Relaxed structures: CuGaS2

One point defect at a time was put into CuGaS2: Cu vacancy; Ga vacancy; O interstitial. The perfect cell has 28 atoms. Its lattice was held, and the atoms relaxed.

A neutral Cu vacancy in CuGaS2 (R-3m), 28-atom cell, relaxed in r2SCAN (VASP):
{"group": "R-3", "cell": {"a": 9.332, "c": 17.398}, "sites": [["Cu", "18f", 0.0532, 0.8096, 0.6668], ["Ga", "3b", 0, 0, 0.5], ["Ga", "18f", 0.044, 0.8065, 0.1655], ["S", "6c", 0, 0, 0.2472], ["S", "18f", 0.0466, 0.8014, 0.9134], ["S", "18f", 0.0467, 0.81, 0.4174]]}

A neutral Cu vacancy in CuGaS2 (R-3m), 28-atom cell, relaxed in PBEsol (VASP):
{"group": "R-3", "cell": {"a": 9.276, "c": 17.15}, "sites": [["Cu", "18f", 0.0515, 0.2419, 0.1671], ["Ga", "3a", 0, 0, 0], ["Ga", "18f", 0.044, 0.2373, 0.6653], ["S", "6c", 0, 0, 0.2511], ["S", "18f", 0.0469, 0.2459, 0.4154], ["S", "18f", 0.0469, 0.2368, 0.9151]]}

A neutral Ga vacancy in CuGaS2 (R-3m), 28-atom cell, relaxed in r2SCAN (VASP):
{"group": "R-3", "cell": {"a": 9.332, "c": 17.398}, "sites": [["Cu", "3b", 0, 0, 0.5], ["Cu", "18f", 0.0482, 0.8165, 0.1646], ["Ga", "18f", 0.0503, 0.8047, 0.667], ["S", "6c", 0, 0, 0.2514], ["S", "18f", 0.0381, 0.8073, 0.4125], ["S", "18f", 0.0433, 0.7873, 0.9101]]}

A neutral Ga vacancy in CuGaS2 (R-3m), 28-atom cell, relaxed in PBEsol (VASP):
{"group": "R-3", "cell": {"a": 9.276, "c": 17.15}, "sites": [["Cu", "3b", 0, 0, 0.5], ["Cu", "18f", 0.0489, 0.2329, 0.1645], ["Ga", "18f", 0.0492, 0.2447, 0.6672], ["S", "6c", 0, 0, 0.2497], ["S", "18f", 0.0387, 0.2306, 0.4146], ["S", "18f", 0.0435, 0.2552, 0.9086]]}

A neutral O interstitial in CuGaS2 (R-3m), 28-atom cell, relaxed in r2SCAN (VASP):
29
Lattice="1.0075 -5.2906 5.8011 4.062 3.5271 5.8067 -5.1016 1.7635 5.7898" pbc="T T T"
S -0.097 -0.053 4.387
Ga 1.053 -1.654 5.739
Ga 0.944 1.793 5.686
Ga -2.078 -0.034 5.78
Ga 3.94 3.425 5.765
S -1.115 1.779 7.089
S -0.97 -1.773 7.182
S -4.107 -0.203 7.183
S 1.998 0.067 7.156
S 1.843 3.443 7.179
S 1.677 -4.109 7.582
Cu -3.129 -1.845 8.644
Cu 3.209 -1.431 8.648
Cu 0.015 0.056 8.607
Cu -2.945 1.685 8.614
Cu 3.019 1.837 8.621
Cu -0.086 3.47 8.611
Cu -0.17 -3.431 8.694
S -2.036 0.124 10.034
S 1.063 -1.701 10.053
S 1.022 1.783 10.107
S -2.024 3.592 10.077
S -2.077 -3.394 10.169
S 4.131 0.013 10.279
Ga -0.957 -1.706 11.46
Ga -1.03 1.752 11.497
Ga 2.038 0.04 11.565
O -2.722 -1.134 12.559
S -0.018 -0.03 12.919

A neutral O interstitial in CuGaS2 (R-3m), 28-atom cell, relaxed in PBEsol (VASP):
29
Lattice="1.0016 -5.259 5.7184 4.0379 3.506 5.724 -5.071 1.753 5.7072" pbc="T T T"
S -0.107 -0.052 4.293
Ga 0.944 1.781 5.605
Ga 1.039 -1.641 5.657
Ga -2.078 -0.022 5.697
Ga 3.904 3.401 5.656
S -1.098 1.772 7.027
S -0.966 -1.748 7.107
S -4.089 -0.177 7.105
S 1.997 0.081 7.081
S 1.848 3.439 7.106
S 1.654 -4.09 7.489
Cu -3.072 -1.8 8.52
Cu 3.162 -1.498 8.522
Cu 0.009 0.059 8.483
Cu -2.957 1.652 8.506
Cu 3.009 1.797 8.507
Cu -0.069 3.476 8.5
Cu -0.187 -3.44 8.58
S 1.069 -1.689 9.866
S -2.023 0.086 9.865
S 1.001 1.778 9.923
S -2.035 3.562 9.874
S -2.07 -3.386 10.003
S 4.105 0.03 10.076
Ga -0.923 -1.697 11.307
Ga -1.027 1.734 11.333
Ga 2.029 0.049 11.387
O -2.689 -1.102 12.443
S 0.007 -0.012 12.777
